Relaxed structures: RuCoNi2Si8

Hydrostatic pressure was applied to RuCoNi2Si8. The atoms and the lattice relaxed at each pressure.

RuCoNi2Si8 (R-3m), unstable to distortion according to a learned potential, relaxed in r2SCAN:
{"group": "R-3m", "cell": {"a": 3.808, "c": 38.007}, "sites": [["Co", "3a", 0, 0, 0], ["Ni", "6c", 0, 0, 0.2531], ["Ru", "3b", 0, 0, 0.5], ["Si", "6c", 0, 0, 0.0598], ["Si", "6c", 0, 0, 0.1918], ["Si", "6c", 0, 0, 0.3146], ["Si", "6c", 0, 0, 0.4354]]}

RuCoNi2Si8 (R-3m), unstable to distortion according to a learned potential, relaxed in HSE06:
{"group": "R-3m", "cell": {"a": 3.798, "c": 37.902}, "sites": [["Co", "3a", 0, 0, 0], ["Ni", "6c", 0, 0, 0.2532], ["Ru", "3b", 0, 0, 0.5], ["Si", "6c", 0, 0, 0.0598], ["Si", "6c", 0, 0, 0.1917], ["Si", "6c", 0, 0, 0.3147], ["Si", "6c", 0, 0, 0.4355]]}

RuCoNi2Si8 (R-3m), unstable to distortion according to a learned potential, relaxed in HISS:
{"group": "R-3m", "cell": {"a": 3.776, "c": 37.755}, "sites": [["Co", "3a", 0, 0, 0], ["Ni", "6c", 0, 0, 0.2533], ["Ru", "3b", 0, 0, 0.5], ["Si", "6c", 0, 0, 0.0597], ["Si", "6c", 0, 0, 0.1919], ["Si", "6c", 0, 0, 0.3147], ["Si", "6c", 0, 0, 0.4355]]}

RuCoNi2Si8 (R-3m), at 3 GPa, relaxed in r2SCAN:
{"group": "R-3m", "cell": {"a": 3.787, "c": 37.83}, "sites": [["Co", "3a", 0, 0, 0], ["Ni", "6c", 0, 0, 0.2531], ["Ru", "3b", 0, 0, 0.5], ["Si", "6c", 0, 0, 0.0598], ["Si", "6c", 0, 0, 0.1919], ["Si", "6c", 0, 0, 0.3146], ["Si", "6c", 0, 0, 0.4353]]}

RuCoNi2Si8 (R-3m), at 3 GPa, relaxed in PBEsol:
{"group": "R-3m", "cell": {"a": 3.787, "c": 37.766}, "sites": [["Co", "3a", 0, 0, 0], ["Ni", "6c", 0, 0, 0.2531], ["Ru", "3b", 0, 0, 0.5], ["Si", "6c", 0, 0, 0.0599], ["Si", "6c", 0, 0, 0.1917], ["Si", "6c", 0, 0, 0.3146], ["Si", "6c", 0, 0, 0.4353]]}

RuCoNi2Si8 (R-3m), at 3 GPa, relaxed in HSE06:
{"group": "R-3m", "cell": {"a": 3.778, "c": 37.729}, "sites": [["Co", "3a", 0, 0, 0], ["Ni", "6c", 0, 0, 0.2532], ["Ru", "3b", 0, 0, 0.5], ["Si", "6c", 0, 0, 0.0598], ["Si", "6c", 0, 0, 0.1918], ["Si", "6c", 0, 0, 0.3147], ["Si", "6c", 0, 0, 0.4355]]}

RuCoNi2Si8 (R-3m), at 3 GPa, relaxed in HISS:
{"group": "R-3m", "cell": {"a": 3.756, "c": 37.593}, "sites": [["Co", "3a", 0, 0, 0], ["Ni", "6c", 0, 0, 0.2533], ["Ru", "3b", 0, 0, 0.5], ["Si", "6c", 0, 0, 0.0597], ["Si", "6c", 0, 0, 0.192], ["Si", "6c", 0, 0, 0.3147], ["Si", "6c", 0, 0, 0.4355]]}

RuCoNi2Si8 (R-3m), at 6 GPa, relaxed in r2SCAN:
{"group": "R-3m", "cell": {"a": 3.767, "c": 37.664}, "sites": [["Co", "3a", 0, 0, 0], ["Ni", "6c", 0, 0, 0.2531], ["Ru", "3b", 0, 0, 0.5], ["Si", "6c", 0, 0, 0.0598], ["Si", "6c", 0, 0, 0.192], ["Si", "6c", 0, 0, 0.3145], ["Si", "6c", 0, 0, 0.4353]]}

RuCoNi2Si8 (R-3m), at 6 GPa, relaxed in PBEsol:
{"group": "R-3m", "cell": {"a": 3.767, "c": 37.597}, "sites": [["Co", "3a", 0, 0, 0], ["Ni", "6c", 0, 0, 0.2531], ["Ru", "3b", 0, 0, 0.5], ["Si", "6c", 0, 0, 0.0599], ["Si", "6c", 0, 0, 0.1918], ["Si", "6c", 0, 0, 0.3146], ["Si", "6c", 0, 0, 0.4353]]}

RuCoNi2Si8 (R-3m), at 6 GPa, relaxed in HSE06:
{"group": "R-3m", "cell": {"a": 3.759, "c": 37.568}, "sites": [["Co", "3a", 0, 0, 0], ["Ni", "6c", 0, 0, 0.2532], ["Ru", "3b", 0, 0, 0.5], ["Si", "6c", 0, 0, 0.0598], ["Si", "6c", 0, 0, 0.1919], ["Si", "6c", 0, 0, 0.3147], ["Si", "6c", 0, 0, 0.4354]]}

RuCoNi2Si8 (R-3m), at 6 GPa, relaxed in HISS:
{"group": "R-3m", "cell": {"a": 3.739, "c": 37.442}, "sites": [["Co", "3a", 0, 0, 0], ["Ni", "6c", 0, 0, 0.2533], ["Ru", "3b", 0, 0, 0.5], ["Si", "6c", 0, 0, 0.0596], ["Si", "6c", 0, 0, 0.1921], ["Si", "6c", 0, 0, 0.3147], ["Si", "6c", 0, 0, 0.4354]]}

RuCoNi2Si8 (R-3m), at 9 GPa, relaxed in r2SCAN:
{"group": "R-3m", "cell": {"a": 3.749, "c": 37.508}, "sites": [["Co", "3a", 0, 0, 0], ["Ni", "6c", 0, 0, 0.2531], ["Ru", "3b", 0, 0, 0.5], ["Si", "6c", 0, 0, 0.0598], ["Si", "6c", 0, 0, 0.1921], ["Si", "6c", 0, 0, 0.3145], ["Si", "6c", 0, 0, 0.4352]]}

RuCoNi2Si8 (R-3m), at 9 GPa, relaxed in PBEsol:
{"group": "R-3m", "cell": {"a": 3.748, "c": 37.44}, "sites": [["Co", "3a", 0, 0, 0], ["Ni", "6c", 0, 0, 0.2531], ["Ru", "3b", 0, 0, 0.5], ["Si", "6c", 0, 0, 0.0599], ["Si", "6c", 0, 0, 0.1919], ["Si", "6c", 0, 0, 0.3145], ["Si", "6c", 0, 0, 0.4352]]}

RuCoNi2Si8 (R-3m), at 9 GPa, relaxed in HSE06:
{"group": "R-3m", "cell": {"a": 3.741, "c": 37.416}, "sites": [["Co", "3a", 0, 0, 0], ["Ni", "6c", 0, 0, 0.2532], ["Ru", "3b", 0, 0, 0.5], ["Si", "6c", 0, 0, 0.0597], ["Si", "6c", 0, 0, 0.192], ["Si", "6c", 0, 0, 0.3146], ["Si", "6c", 0, 0, 0.4354]]}

RuCoNi2Si8 (R-3m), at 9 GPa, relaxed in HISS:
{"group": "R-3m", "cell": {"a": 3.722, "c": 37.297}, "sites": [["Co", "3a", 0, 0, 0], ["Ni", "6c", 0, 0, 0.2533], ["Ru", "3b", 0, 0, 0.5], ["Si", "6c", 0, 0, 0.0596], ["Si", "6c", 0, 0, 0.1922], ["Si", "6c", 0, 0, 0.3146], ["Si", "6c", 0, 0, 0.4354]]}

RuCoNi2Si8 (R-3m), at 12 GPa, relaxed in r2SCAN:
{"group": "R-3m", "cell": {"a": 3.732, "c": 37.362}, "sites": [["Co", "3a", 0, 0, 0], ["Ni", "6c", 0, 0, 0.2531], ["Ru", "3b", 0, 0, 0.5], ["Si", "6c", 0, 0, 0.0598], ["Si", "6c", 0, 0, 0.1922], ["Si", "6c", 0, 0, 0.3145], ["Si", "6c", 0, 0, 0.4352]]}

RuCoNi2Si8 (R-3m), at 12 GPa, relaxed in PBEsol:
{"group": "R-3m", "cell": {"a": 3.731, "c": 37.292}, "sites": [["Co", "3a", 0, 0, 0], ["Ni", "6c", 0, 0, 0.2532], ["Ru", "3b", 0, 0, 0.5], ["Si", "6c", 0, 0, 0.0599], ["Si", "6c", 0, 0, 0.192], ["Si", "6c", 0, 0, 0.3145], ["Si", "6c", 0, 0, 0.4352]]}

RuCoNi2Si8 (R-3m), at 12 GPa, relaxed in HSE06:
{"group": "R-3m", "cell": {"a": 3.724, "c": 37.272}, "sites": [["Co", "3a", 0, 0, 0], ["Ni", "6c", 0, 0, 0.2532], ["Ru", "3b", 0, 0, 0.5], ["Si", "6c", 0, 0, 0.0597], ["Si", "6c", 0, 0, 0.1921], ["Si", "6c", 0, 0, 0.3146], ["Si", "6c", 0, 0, 0.4353]]}

RuCoNi2Si8 (R-3m), at 12 GPa, relaxed in HISS:
{"group": "R-3m", "cell": {"a": 3.706, "c": 37.159}, "sites": [["Co", "3a", 0, 0, 0], ["Ni", "6c", 0, 0, 0.2533], ["Ru", "3b", 0, 0, 0.5], ["Si", "6c", 0, 0, 0.0596], ["Si", "6c", 0, 0, 0.1923], ["Si", "6c", 0, 0, 0.3146], ["Si", "6c", 0, 0, 0.4353]]}
